Relaxed structures: BN

In BN, one N atom in 18 was replaced by C or S. All runs used one cell of 36 atoms, in which the atoms and the lattice relaxed.

C substituting for N in BN (P63mc), 1 in 18, relaxed in PBEsol (VASP):
{"group": "R3m", "cell": {"a": 7.642, "c": 12.667}, "sites": [["B", "3a", 0, 0, 0.2775], ["B", "3a", 0, 0, 0.6113], ["B", "3a", 0, 0, 0.9446], ["B", "9b", 0.1097, 0.5549, 0.1127], ["B", "9b", 0.1102, 0.5551, 0.7777], ["B", "9b", 0.111, 0.2221, 0.7783], ["B", "18c", 0.0003, 0.3341, 0.9449], ["C", "3a", 0, 0, 0.4013], ["N", "3a", 0, 0, 0.069], ["N", "3a", 0, 0, 0.736], ["N", "9b", 0.1095, 0.5548, 0.9011], ["N", "9b", 0.1098, 0.5549, 0.2367], ["N", "9b", 0.1111, 0.5555, 0.5692], ["N", "18c", 0.0002, 0.3343, 0.4024]]}

S substituting for N in BN (P63mc), 1 in 18, relaxed in PBEsol (VASP):
{"group": "R3m", "cell": {"a": 7.722, "c": 12.821}, "sites": [["B", "3a", 0, 0, 0.2791], ["B", "3a", 0, 0, 0.6116], ["B", "3a", 0, 0, 0.9283], ["B", "9b", 0.0813, 0.5407, 0.7848], ["B", "9b", 0.1088, 0.5544, 0.4432], ["B", "9b", 0.1105, 0.2211, 0.4456], ["B", "18c", 0.0013, 0.3337, 0.6123], ["N", "3a", 0, 0, 0.4024], ["N", "3a", 0, 0, 0.735], ["N", "9b", 0.1067, 0.5533, 0.9047], ["N", "9b", 0.1072, 0.5536, 0.565], ["N", "9b", 0.1111, 0.5555, 0.2363], ["N", "18c", 0.0014, 0.3375, 0.0692], ["S", "3a", 0, 0, 0.0659]]}
